Relaxed structures: Si5C3

One point defect at a time was put into Si5C3: C-on-Si antisite (4-fold site); Si interstitial. The perfect cell has 32 atoms. Its lattice was held, and the atoms relaxed.

Si5C3 (I-42m), relaxed in r2SCAN+rVV10:
{"group": "I-42m", "cell": {"a": 4.643, "c": 9.197}, "sites": [["C", "2b", 0, 0, 0.5], ["C", "4d", 0, 0.5, 0.25], ["Si", "2a", 0, 0, 0], ["Si", "8i", 0.2208, 0.2208, 0.3645]]}

A neutral C-on-Si antisite (4-fold site) in Si5C3 (I-42m), 32-atom cell, relaxed in r2SCAN:
{"group": "I-4m2", "cell": {"a": 6.574, "c": 18.419}, "sites": [["C", "2a", 0, 0, 0], ["C", "4e", 0, 0, 0.2546], ["C", "4f", 0, 0.5, 0.0005], ["C", "16j", 0.2432, 0.2437, 0.1217], ["Si", "2b", 0, 0, 0.5], ["Si", "2c", 0, 0.5, 0.25], ["Si", "2d", 0, 0.5, 0.75], ["Si", "8i", 0, 0.2187, 0.1831], ["Si", "8i", 0, 0.228, 0.6784], ["Si", "8i", 0, 0.2517, 0.9406], ["Si", "8i", 0, 0.2811, 0.4323]]}

A neutral C-on-Si antisite (4-fold site) in Si5C3 (I-42m), 32-atom cell, relaxed in PBEsol:
{"group": "I-4m2", "cell": {"a": 6.567, "c": 18.353}, "sites": [["C", "2a", 0, 0, 0], ["C", "4e", 0, 0, 0.255], ["C", "4f", 0, 0.5, 0.0003], ["C", "16j", 0.2431, 0.2433, 0.1216], ["Si", "2b", 0, 0, 0.5], ["Si", "2c", 0, 0.5, 0.25], ["Si", "2d", 0, 0.5, 0.75], ["Si", "8i", 0, 0.2174, 0.183], ["Si", "8i", 0, 0.2274, 0.6779], ["Si", "8i", 0, 0.2518, 0.9407], ["Si", "8i", 0, 0.2821, 0.4319]]}

A neutral C-on-Si antisite (4-fold site) in Si5C3 (I-42m), 32-atom cell, relaxed in r2SCAN+rVV10:
{"group": "I-4m2", "cell": {"a": 6.566, "c": 18.395}, "sites": [["C", "2a", 0, 0, 0], ["C", "4e", 0, 0, 0.2546], ["C", "4f", 0, 0.5, 0.0004], ["C", "16j", 0.2432, 0.2436, 0.1217], ["Si", "2b", 0, 0, 0.5], ["Si", "2c", 0, 0.5, 0.25], ["Si", "2d", 0, 0.5, 0.75], ["Si", "8i", 0, 0.2185, 0.1831], ["Si", "8i", 0, 0.228, 0.6783], ["Si", "8i", 0, 0.2517, 0.9406], ["Si", "8i", 0, 0.2812, 0.4323]]}

A neutral Si interstitial in Si5C3 (I-42m), 32-atom cell, relaxed in r2SCAN:
33
Lattice="4.6484 4.6484 0 -4.6484 4.6484 0 0 -4.6484 9.2096" pbc="T T T"
C 2.116 2.332 0.164
Si -1.317 1.245 1.22
Si -3.317 3.306 1.167
Si -1.29 5.976 1.192
Si 1.184 3.402 1.326
C -2.208 4.574 2.159
C 0.05 6.961 2.244
C -0.037 2.277 2.251
C 2.297 4.654 2.308
Si 1.228 0.983 3.101
Si 3.694 3.631 3.241
Si -1.006 3.56 3.356
Si 1.037 5.679 3.353
C 0.184 -0.05 4.359
Si 2.382 2.383 4.498
Si -2.31 2.306 4.645
C -0.003 4.675 4.585
Si -0.068 1.664 4.931
Si 0.99 -0.998 5.806
Si 3.589 1.037 5.812
Si 1.148 3.74 5.796
C 0.343 2.216 6.644
Si -1.489 1.555 6.709
C -0.076 -2.276 6.882
C 2.287 0.021 6.85
C -2.446 0.025 7.096
Si 1.362 1.275 7.885
Si -1.326 -1.274 7.979
Si -1.683 3.365 8.043
Si -3.555 1.346 8.077
Si 0.002 0.062 9.15
C 2.348 2.28 9.16
Si -0.114 4.499 9.164

A neutral Si interstitial in Si5C3 (I-42m), 32-atom cell, relaxed in PBEsol:
33
Lattice="4.6436 4.6436 0 -4.6436 4.6436 0 0 -4.6436 9.1767" pbc="T T T"
C 2.09 2.325 0.169
Si -1.317 1.24 1.227
Si -3.299 3.289 1.168
Si -1.293 5.98 1.185
Si 1.171 3.4 1.34
C -2.192 4.559 2.144
C 0.053 6.951 2.231
C -0.046 2.265 2.263
C 2.291 4.646 2.302
Si 1.225 0.965 3.066
Si 3.696 3.634 3.211
Si -1.014 3.567 3.341
Si 1.027 5.668 3.333
C 0.185 -0.051 4.338
Si 2.377 2.385 4.475
Si -2.312 2.291 4.647
C -0.011 4.667 4.565
Si -0.057 1.674 4.892
Si 0.98 -0.985 5.794
Si 3.586 1.03 5.795
Si 1.152 3.765 5.778
C 0.364 2.223 6.604
Si -1.452 1.551 6.714
C -0.079 -2.273 6.85
C 2.29 0.019 6.82
C -2.447 0.035 7.081
Si 1.375 1.281 7.848
Si -1.328 -1.276 7.944
Si -3.569 1.346 8.048
Si -1.697 3.368 8.029
Si 0.002 0.069 9.106
C 2.357 2.27 9.128
Si -0.111 4.479 9.141

A neutral Si interstitial in Si5C3 (I-42m), 32-atom cell, relaxed in r2SCAN+rVV10:
33
Lattice="4.643 4.643 0 -4.643 4.643 0 0 -4.643 9.1974" pbc="T T T"
C 2.112 2.329 0.165
Si -1.315 1.243 1.219
Si -3.311 3.301 1.166
Si -1.288 5.97 1.19
Si 1.182 3.4 1.326
C -2.203 4.568 2.157
C 0.051 6.953 2.241
C -0.037 2.274 2.25
C 2.294 4.648 2.305
Si 1.226 0.98 3.095
Si 3.69 3.628 3.235
Si 1.035 5.672 3.347
Si -1.006 3.557 3.351
C 0.182 -0.05 4.353
Si 2.38 2.381 4.492
Si -2.309 2.303 4.64
C -0.004 4.669 4.578
Si -0.067 1.665 4.922
Si 0.987 -0.995 5.8
Si 3.585 1.035 5.806
Si 1.147 3.739 5.788
C 0.343 2.216 6.636
Si -1.486 1.551 6.701
C 2.285 0.021 6.84
C -0.076 -2.274 6.872
C -2.444 0.024 7.087
Si 1.362 1.275 7.874
Si -1.324 -1.273 7.967
Si -1.68 3.361 8.033
Si -3.551 1.345 8.067
Si 0.002 0.062 9.136
C 2.347 2.276 9.149
Si -0.112 4.492 9.152
